Relaxed structures: Pb2SO5

In Pb2SO5, every Pb atom was replaced by Cu, Sr or Sn. Each began in the structure of Pb2SO5, and the atoms and the lattice relaxed within its symmetry.

Sr2SO5 (C2/m), unstable to distortion according to a learned potential, relaxed in PBEsol (VASP) (doubtful: the result may have an error that comes from the set-up or the analysis):
{"group": "C2/m", "cell": {"a": 13.193, "b": 5.652, "c": 7.14, "beta": 113.19}, "sites": [["O", "4g", 0, 0.2509, 0], ["O", "4i", 0.0963, 0, 0.4314], ["O", "4i", 0.2102, 0.5, 0.3434], ["O", "8j", 0.1595, 0.2153, 0.7554], ["S", "4i", 0.1754, 0, 0.6464], ["Sr", "4i", 0.0087, 0.5, 0.2541], ["Sr", "4i", 0.1501, 0, 0.1117]]}

Sr2SO5 (C2/m), unstable to distortion according to a learned potential, relaxed in SCAN (VASP) (doubtful: the result may have an error that comes from the set-up or the analysis):
{"group": "C2/m", "cell": {"a": 13.222, "b": 5.65, "c": 7.131, "beta": 113.71}, "sites": [["O", "4g", 0, 0.2515, 0], ["O", "4i", 0.0937, 0, 0.4297], ["O", "4i", 0.2135, 0.5, 0.3484], ["O", "8j", 0.1588, 0.2138, 0.7521], ["S", "4i", 0.1736, 0, 0.6435], ["Sr", "4i", 0.0106, 0.5, 0.2578], ["Sr", "4i", 0.1511, 0, 0.1132]]}

Sn2SO5 (C2/m), unstable to distortion according to a learned potential, relaxed in PBEsol (VASP) (doubtful: the result may have an error that comes from the set-up or the analysis):
{"group": "C2/m", "cell": {"a": 13.544, "b": 5.56, "c": 6.864, "beta": 115.33}, "sites": [["O", "4g", 0, 0.2534, 0], ["O", "4i", 0.1003, 0, 0.4304], ["O", "4i", 0.2141, 0.5, 0.2795], ["O", "8j", 0.1414, 0.2171, 0.7661], ["S", "4i", 0.167, 0, 0.6681], ["Sn", "4i", 0.0241, 0.5, 0.27], ["Sn", "4i", 0.144, 0, 0.1113]]}

Sn2SO5 (C2/m), unstable to distortion according to a learned potential, relaxed in SCAN (VASP) (doubtful: the result may have an error that comes from the set-up or the analysis):
{"group": "C2/m", "cell": {"a": 13.591, "b": 5.544, "c": 6.841, "beta": 116.38}, "sites": [["O", "4g", 0, 0.2524, 0], ["O", "4i", 0.0982, 0, 0.4391], ["O", "4i", 0.217, 0.5, 0.267], ["O", "8j", 0.1395, 0.2153, 0.7755], ["S", "4i", 0.165, 0, 0.6778], ["Sn", "4i", 0.0203, 0.5, 0.2677], ["Sn", "4i", 0.1442, 0, 0.1229]]}

Sn2SO5 (C2/m), held on the lattice of Pb2SO5, relaxed in r2SCAN (VASP) (doubtful: the result may have an error that comes from the set-up or the analysis):
{"group": "C2/m", "cell": {"a": 13.78, "b": 5.7, "c": 7.071, "beta": 115.44}, "sites": [["O", "4g", 0, 0.2524, 0], ["O", "4i", 0.1197, 0, 0.4293], ["O", "4i", 0.2086, 0.5, 0.2605], ["O", "8j", 0.1401, 0.2101, 0.7439], ["S", "4i", 0.1713, 0, 0.6606], ["Sn", "4i", 0.0387, 0.5, 0.268], ["Sn", "4i", 0.1396, 0, 0.081]]}

Sn2SO5 (C2/m), held on the lattice of Pb2SO5, relaxed in PBEsol (VASP) (doubtful: the result may have an error that comes from the set-up or the analysis):
{"group": "C2/m", "cell": {"a": 13.729, "b": 5.659, "c": 7.04, "beta": 114.94}, "sites": [["O", "4g", 0, 0.2528, 0], ["O", "4i", 0.1176, 0, 0.4275], ["O", "4i", 0.2079, 0.5, 0.2653], ["O", "8j", 0.1412, 0.2137, 0.7467], ["S", "4i", 0.1718, 0, 0.6606], ["Sn", "4i", 0.0343, 0.5, 0.2679], ["Sn", "4i", 0.1407, 0, 0.0855]]}

Sn2SO5 (C2/m), held on the lattice of Pb2SO5, relaxed in SCAN (VASP) (doubtful: the result may have an error that comes from the set-up or the analysis):
{"group": "C2/m", "cell": {"a": 13.649, "b": 5.651, "c": 7.007, "beta": 115.24}, "sites": [["O", "4g", 0, 0.2532, 0], ["O", "4i", 0.1122, 0, 0.4429], ["O", "4i", 0.2108, 0.5, 0.2585], ["O", "8j", 0.1409, 0.2106, 0.7651], ["S", "4i", 0.1698, 0, 0.6736], ["Sn", "4i", 0.0342, 0.5, 0.2664], ["Sn", "4i", 0.1417, 0, 0.0901]]}
